Computed properties of SrCaBi4O8 (Cm)

SrCaBi4O8 was modelled from SrBi2O4 (C2/m) by replacing 50% of the Sr by Ca in an ordered pattern.

How was it computed?
Our DFT code relaxed the cell in r2SCAN+D3(BJ), with our DFT code's soft PAW datasets, plane waves to 500 eV, Gaussian smearing of 0.02 eV. A copy was also relaxed with the hybrid HSE06+D3(BJ) (our DFT code).

Computing times, on virtual CPUs of a shared AMD EPYC server
Method | k-points | One run
r2SCAN+D3(BJ) (our DFT code) | 6×4×6 | 2.5 min on 1 CPU
LAK (VASP) | 6×4×6 | not given
DD-r2SCANH (our DFT code) | 3×3×3 | 84 s on 2 CPUs
HSE06+D3(BJ) (our DFT code) | 4×3×4 | 1.9 min on 2 CPUs
One run is the wall time to compute the 14-atom cell from scratch, at fixed geometry with those k-points, plus any analysis of its bands, orbitals and charges, which differs between methods. One run of DD-r2SCANH (our DFT code) leaves out the run for its permittivity. Semilocal runs correct the energies, forces and stresses of HSE06+D3(BJ) (our DFT code) for a coarse k-mesh, and a single run's time leaves them out.

Spin-orbit coupling is left out of the properties listed below, though the crystal holds Bi. HSE06+D3(BJ) (our DFT code): In tests on layered crystals, this functional made a layer's own lattice about 1% too small, and put the layers about 3% too close. The HSE06+D3(BJ) k-mesh is coarse, which can put its gap about 0.05 eV off.

Where are the atoms?
Monoclinic, Cm (No. 8), with a = 19.136 Å, b = 4.284 Å, c = 5.961 Å, β = 94.4°
O 2a (0.0950, 0, 0.177), 2a (0.9065, 0, 0.826), 2a (0.2068, 0, 0.870), 2a (0.7931, 0, 0.154), 2a (0.3236, 0, 0.564), 2a (0.6784, 0, 0.414), 2a (0.4036, 0, 0.070), 2a (0.5887, 0, 0.926)
Ca 2a (0.2387, 0, 0.253)
Sr 2a (0.7651, 0, 0.738)
Bi 2a (0.1017, 0, 0.817), 2a (0.8982, 0, 0.189), 2a (0.4227, 0, 0.720), 2a (0.5778, 0, 0.281)

What is known of its stability?
At 0 K, r2SCAN+D3(BJ) finds no imaginary vibration at the zone centre, though the machine-learned potential MACE-MPA-0+D3(BJ) finds it unstable, with imaginary vibration in a supercell of 56 atoms (down to 48i cm⁻¹). Its r2SCAN+D3(BJ) energy of mixing from SrBi2O4 and CaBi2O4 in the C2/m structure is +3 meV/atom.

What does the calculation predict?
Method | Band gap (eV) | Formation energy (eV/atom) | Volume per atom (Å³) | Bulk modulus (GPa)
r2SCAN+D3(BJ) | 3.08 | −1.885 | 17.40 | n/a
HSE06+D3(BJ) | 3.71 | −1.747 | 16.74 | 36

In r2SCAN+D3(BJ) the gap is indirect; the valence edge is mainly O p. Local-orbital LDA in the program SIESTA disagrees on the band gap, giving 2.00 eV.